Relaxed structures: La2HfZrPt2

One point defect at a time was put into La2HfZrPt2: Pt-on-Hf antisite; Ne interstitial. The perfect cell has 24 atoms. Its lattice was held, and the atoms relaxed.

La2HfZrPt2 (C2/c), relaxed in r2SCAN:
{"group": "C2/c", "cell": {"a": 9.462, "b": 13.776, "c": 6.689, "beta": 134.99}, "sites": [["Hf", "4e", 0, 0.0004, 0.75], ["La", "8f", 0.2472, 0.1904, 0.2472], ["Pt", "8f", 0.2469, 0.0957, 0.7468], ["Zr", "4e", 0, 0.4996, 0.25]]}

La2HfZrPt2 (C2/c), relaxed in PBEsol:
{"group": "C2/c", "cell": {"a": 9.344, "b": 13.687, "c": 6.606, "beta": 134.99}, "sites": [["Hf", "4e", 0, 0.0003, 0.75], ["La", "8f", 0.2478, 0.1895, 0.2478], ["Pt", "8f", 0.2474, 0.097, 0.7474], ["Zr", "4e", 0, 0.4997, 0.25]]}

A neutral Pt-on-Hf antisite in La2HfZrPt2 (C2/c), 24-atom cell, relaxed in r2SCAN:
24
Lattice="-3.3459 6.888 -3.3446 -3.3459 -6.888 -3.3446 -6.6917 0 6.6892" pbc="T T T"
Hf -6.696 0.003 -4.924
Pt -4.948 -1.483 -3.465
La -4.973 -4.366 -3.382
La -5.245 2.542 -3.138
Zr -9.908 0.004 -1.678
Zr -3.475 0.004 -1.666
Pt -6.692 0.09 -1.672
Pt -5.113 -5.361 -0.15
La -5.229 -2.418 -0.197
La -8.139 2.542 -0.207
La -8.411 -4.366 0.038
Pt -1.675 -1.294 0.018
Pt -11.725 1.24 -0.001
Pt -8.435 -1.483 0.12
Pt -4.925 1.527 0.15
La -4.808 4.47 0.197
Hf -6.688 0.003 1.579
Zr -10.038 -0.044 1.672
Zr -3.346 0.022 1.672
Pt -5.017 -1.294 3.327
Pt -8.351 1.24 3.346
La -8.42 4.24 3.303
La -8.31 -2.648 3.386
Hf -6.692 -0.057 5.017

A neutral Pt-on-Hf antisite in La2HfZrPt2 (C2/c), 24-atom cell, relaxed in PBEsol:
24
Lattice="-3.3042 6.8435 -3.3032 -3.3042 -6.8435 -3.3032 -6.6084 0 6.6064" pbc="T T T"
Hf -6.612 0.004 -4.841
Pt -4.891 -1.498 -3.411
La -4.916 -4.347 -3.34
La -5.165 2.526 -3.103
Zr -9.77 0.004 -1.657
Pt -6.608 0.075 -1.652
Zr -3.447 0.004 -1.646
La -5.147 -2.399 -0.185
La -8.052 2.526 -0.2
Pt -5.044 -5.302 -0.134
La -8.301 -4.347 0.037
Pt -1.658 -1.295 0.022
Pt -11.578 1.244 -0.001
Pt -8.326 -1.498 0.108
Pt -4.869 1.541 0.134
La -4.765 4.444 0.185
Hf -6.605 0.004 1.538
Zr -9.913 -0.046 1.652
Zr -3.304 0.03 1.652
La -8.211 -2.623 3.344
Pt -4.951 -1.295 3.282
Pt -8.248 1.244 3.304
La -8.31 4.22 3.262
Hf -6.608 -0.059 4.955

A neutral Ne interstitial in La2HfZrPt2 (C2/c), 24-atom cell, relaxed in r2SCAN:
25
Lattice="-3.3459 6.888 -3.3446 -3.3459 -6.888 -3.3446 -6.6917 0 6.6892" pbc="T T T"
Hf -6.692 -0.016 -5.017
La -5.143 -4.31 -3.488
Pt -5.071 -1.334 -3.372
Pt -8.355 1.298 -3.332
La -4.895 2.578 -3.201
Ne -3.346 -3.411 -1.672
Zr -3.346 -0.096 -1.672
Zr -10.038 0.004 -1.672
Hf -6.685 0.004 -1.679
La -8.39 -4.265 -0.002
Pt -8.32 -1.287 0.026
Pt -1.62 -1.334 0.027
Pt -11.72 1.298 -0.013
Pt -4.994 1.325 -0.043
La -8.339 2.623 0.002
La -5.037 4.29 0.04
La -5.198 -2.608 0.159
Zr -10.048 0.002 1.68
Zr -3.335 0.002 1.665
Hf -6.692 0.105 1.672
La -8.185 -2.608 3.186
Pt -5.063 -1.287 3.319
La -8.347 4.29 3.304
Pt -8.389 1.325 3.388
Hf -6.698 0.004 5.024

A neutral Ne interstitial in La2HfZrPt2 (C2/c), 24-atom cell, relaxed in PBEsol:
25
Lattice="-3.3042 6.8435 -3.3032 -3.3042 -6.8435 -3.3032 -6.6084 0 6.6064" pbc="T T T"
Hf -6.608 -0.007 -4.955
La -5.099 -4.298 -3.461
Pt -5.013 -1.351 -3.338
Pt -8.257 1.309 -3.289
La -4.813 2.546 -3.145
Ne -3.304 -3.407 -1.652
Zr -3.304 -0.136 -1.652
Zr -9.913 0.005 -1.652
Hf -6.599 0.004 -1.662
Pt -4.915 1.328 -0.056
La -8.278 -4.246 0
Pt -1.595 -1.351 0.035
Pt -8.215 -1.282 0.031
Pt -11.569 1.309 -0.014
La -8.243 2.598 0
La -4.989 4.274 0.049
La -5.149 -2.575 0.176
Zr -3.29 0.002 1.641
Zr -9.927 0.002 1.662
Hf -6.608 0.136 1.652
La -8.068 -2.575 3.128
Pt -5.002 -1.282 3.272
La -8.228 4.274 3.254
Pt -8.302 1.328 3.359
Hf -6.618 0.004 4.965
